Relaxed structures: In3Ga5Se8

Biaxial strain was applied to a sheet of In3Ga5Se8 in its plane. Positive strain is tensile. Only the atoms relaxed in the strained cells.

A sheet of In3Ga5Se8, relaxed in LDA (VASP):
16
Lattice="3.7971 0 0 0 13.1989 0 0 0 18.2874" pbc="T T F"
Se 1.899 7.842 6.529
Se 1.899 1.202 6.588
Se 0 4.279 6.742
Se 0 10.905 6.784
In 0 6.645 7.821
In 0 0.049 7.93
Ga 1.899 3.246 7.905
Ga 1.899 9.847 7.917
Ga 1.899 3.218 10.341
Ga 1.899 9.885 10.355
Ga 0 0.021 10.477
In 0 6.644 10.522
Se 0 4.225 11.544
Se 0 10.997 11.471
Se 1.899 1.097 11.591
Se 1.899 7.891 11.787

A sheet of In3Ga5Se8, relaxed in PBE (SIESTA):
16
Lattice="3.9492 0 0 0 13.7307 0 0 0 18.2874" pbc="T T F"
Se 1.975 1.25 6.531
Se 1.975 8.148 6.474
Se 0 4.458 6.68
Se 0 11.345 6.715
In 0 6.908 7.782
In 0 0.044 7.876
Ga 1.975 3.383 7.868
Ga 1.975 10.249 7.876
Ga 1.975 3.35 10.387
Ga 1.975 10.292 10.399
Ga 0 0.018 10.505
In 0 6.908 10.569
Se 0 11.446 11.537
Se 1.975 1.134 11.645
Se 0 4.403 11.611
Se 1.975 8.2 11.847

A sheet of In3Ga5Se8, -2% biaxial strain in its plane, relaxed in LDA (VASP):
16
Lattice="3.7214 0 0 0 12.9361 0 0 0 18.2874" pbc="T T F"
Se 1.861 7.684 6.476
Se 1.861 1.163 6.556
Se 0 4.196 6.702
Se 0 10.7 6.759
In 0 6.521 7.818
Ga 1.861 3.175 7.894
Ga 1.861 9.642 7.91
In 0 0.056 7.959
Ga 1.861 3.155 10.332
Ga 1.861 9.674 10.349
Ga 0 0.026 10.5
In 0 6.517 10.511
Se 0 10.77 11.501
Se 1.861 1.086 11.639
Se 0 4.144 11.569
Se 1.861 7.73 11.827

A sheet of In3Ga5Se8, -2% biaxial strain in its plane, relaxed in PBE (SIESTA):
16
Lattice="3.87 0 0 0 13.4565 0 0 0 18.2874" pbc="T T F"
Se 1.935 7.983 6.425
Se 1.935 1.216 6.495
Se 0 4.374 6.644
Se 0 11.128 6.688
In 0 6.779 7.785
In 0 0.05 7.898
Ga 1.935 3.31 7.859
Ga 1.935 10.035 7.869
Ga 1.935 3.284 10.379
Ga 1.935 10.07 10.393
Ga 0 0.022 10.519
In 0 6.777 10.564
Se 0 4.319 11.639
Se 0 11.212 11.563
Se 1.935 1.118 11.689
Se 1.935 8.035 11.892

A sheet of In3Ga5Se8, -1% biaxial strain in its plane, relaxed in LDA (VASP):
16
Lattice="3.7594 0 0 0 13.0681 0 0 0 18.2874" pbc="T T F"
Se 1.88 7.763 6.503
Se 1.88 1.184 6.572
Se 0 4.238 6.723
Se 0 10.802 6.771
In 0 6.583 7.82
In 0 0.052 7.943
Ga 1.88 3.211 7.9
Ga 1.88 9.745 7.914
Ga 1.88 3.187 10.337
Ga 1.88 9.779 10.352
Ga 0 0.024 10.487
In 0 6.581 10.517
Se 0 10.884 11.485
Se 1.88 1.091 11.614
Se 0 4.185 11.557
Se 1.88 7.812 11.807

A sheet of In3Ga5Se8, -1% biaxial strain in its plane, relaxed in PBE (SIESTA):
16
Lattice="3.9095 0 0 0 13.5939 0 0 0 18.2874" pbc="T T F"
Se 1.955 8.067 6.448
Se 1.955 1.232 6.513
Se 0 4.416 6.662
Se 0 11.238 6.702
In 0 6.844 7.781
In 0 0.048 7.889
Ga 1.955 3.346 7.863
Ga 1.955 10.142 7.873
Ga 1.955 3.316 10.383
Ga 1.955 10.183 10.396
Ga 0 0.02 10.514
In 0 6.843 10.564
Se 0 4.361 11.624
Se 0 11.329 11.552
Se 1.955 1.126 11.67
Se 1.955 8.117 11.868

A sheet of In3Ga5Se8, +1% biaxial strain in its plane, relaxed in LDA (VASP):
16
Lattice="3.8354 0 0 0 13.3321 0 0 0 18.2874" pbc="T T F"
Se 1.918 1.22 6.606
Se 1.918 7.921 6.554
Se 0 4.321 6.761
Se 0 11.01 6.797
In 0 6.708 7.821
In 0 0.045 7.918
Ga 1.918 3.282 7.908
Ga 1.918 9.95 7.919
Ga 1.918 3.25 10.344
Ga 1.918 9.991 10.357
Ga 0 0.018 10.469
In 0 6.709 10.526
Se 0 4.267 11.529
Se 0 11.112 11.456
Se 1.918 1.104 11.568
Se 1.918 7.972 11.766

A sheet of In3Ga5Se8, +1% biaxial strain in its plane, relaxed in PBE (SIESTA):
16
Lattice="3.9885 0 0 0 13.8685 0 0 0 18.2874" pbc="T T F"
Se 1.994 8.23 6.499
Se 1.994 1.267 6.55
Se 0 4.501 6.698
Se 0 11.454 6.727
In 0 6.973 7.782
In 0 0.04 7.867
Ga 1.994 3.421 7.871
Ga 1.994 10.357 7.876
Ga 1.994 3.385 10.391
Ga 1.994 10.403 10.4
Ga 0 0.013 10.499
In 0 6.976 10.572
Se 0 11.563 11.524
Se 1.994 1.143 11.622
Se 0 4.447 11.597
Se 1.994 8.285 11.826

A sheet of In3Ga5Se8, +2% biaxial strain in its plane, relaxed in LDA (VASP):
16
Lattice="3.8733 0 0 0 13.4641 0 0 0 18.2874" pbc="T T F"
Se 1.937 1.236 6.625
Se 1.937 8 6.579
Se 0 4.362 6.779
Se 0 11.114 6.811
In 0 6.77 7.82
In 0 0.042 7.909
Ga 1.937 3.316 7.912
Ga 1.937 10.052 7.921
Ga 1.937 3.283 10.348
Ga 1.937 10.098 10.359
Ga 0 0.016 10.463
In 0 6.773 10.529
Se 0 11.225 11.442
Se 1.937 1.112 11.546
Se 0 4.309 11.515
Se 1.937 8.053 11.745

A sheet of In3Ga5Se8, +2% biaxial strain in its plane, relaxed in PBE (SIESTA):
16
Lattice="4.028 0 0 0 14.0058 0 0 0 18.2874" pbc="T T F"
Se 2.014 8.313 6.523
Se 2.014 1.283 6.567
Se 0 4.544 6.716
Se 0 11.566 6.742
In 0 7.038 7.78
In 0 0.039 7.859
Ga 2.014 3.455 7.874
Ga 2.014 10.464 7.877
Ga 2.014 3.416 10.394
Ga 2.014 10.512 10.401
Ga 0 0.012 10.495
In 0 7.042 10.575
Se 0 11.681 11.509
Se 2.014 1.151 11.602
Se 0 4.489 11.583
Se 2.014 8.368 11.803
